NbCdI4 (C2/m)

This crystal was derived from VCdI4 (C2/m) by replacing V by Nb.

Method
The geometry is from r2SCAN+D3(BJ) (our DFT code, 500 eV cutoff) under symmetry constraints. Values from the hybrid HSE06+D3(BJ) (our DFT code), rVV10 (our DFT code) and vdW-DF2 (VASP) follow a separate relaxation.

Computing times, on virtual CPUs of a shared AMD EPYC server
Method | k-points | One run
r2SCAN+D3(BJ) (our DFT code) | 9×6×9 | 3 min on 1 CPU
rVV10 (our DFT code) | 9×6×9 | 94 s on 1 CPU
vdW-DF2 (VASP) | 9×6×9 | not given
r2SCAN (our DFT code) | 9×6×9 | 88 s on 1 CPU
HSE06+D3(BJ) (our DFT code) | 9×6×9 | 2 min on 12 CPUs
One run is the wall time to compute the 6-atom cell from scratch, at fixed geometry with those k-points, plus any analysis of its bands, orbitals and charges, which differs between methods.

The formation energy's elemental references include the I2 molecule. HSE06+D3(BJ) (our DFT code): In tests on layered crystals, this functional made a layer's own lattice about 1% too small, and put the layers about 3% too close. HSE06+D3(BJ) tends to make a metal's bands too wide and its moments too large, so a GGA is often nearer to measurement. vdW-DF2 is the second nonlocal van der Waals functional, made for molecules. The density of states is a broadened average over interpolated bands, and can be 20% or more from the value at the Fermi level itself.

Structure
The crystal is monoclinic (C2/m). Its primitive cell in POSCAR format:
NbCdI4
1.0
0 3.8925 0
-3.6913 0 6.8264
7.9914 -1.9462 -0.698
Nb Cd I
1 1 4
Direct
0.5 0.5 0
0 0 0
0.1241 0.4731 0.2483
0.8759 0.5269 0.7517
0.3765 0.0698 0.753
0.6235 0.9302 0.247

Properties
Property | r2SCAN+D3(BJ) | HSE06+D3(BJ) | rVV10 | vdW-DF2
Formation energy (eV/atom) | −0.656 | −0.669 | −0.677 | −0.638
Volume per atom (Å³) | 33.72 | 31.03 | 34.69 | 40.07
Bulk modulus (GPa) | n/a | n/a | 21 | n/a
Density of states at E_F (states/eV per atom) | 0.77 | 0.57 | 0.75 | 0.84
Shear modulus (GPa) | n/a | n/a | 11 | n/a
Highest phonon at Γ (cm⁻¹) | 208 | n/a | 197 | n/a

It has no band gap in r2SCAN+D3(BJ), and the states at the Fermi level are mainly Nb d. It has none in HSE06+D3(BJ) either. PBEsol+DMFT in the program w2dynamics has no result, as its moments came out too far above those with which the cell was relaxed.

Stability
At 0 K, r2SCAN+D3(BJ) finds no imaginary vibration at the zone centre.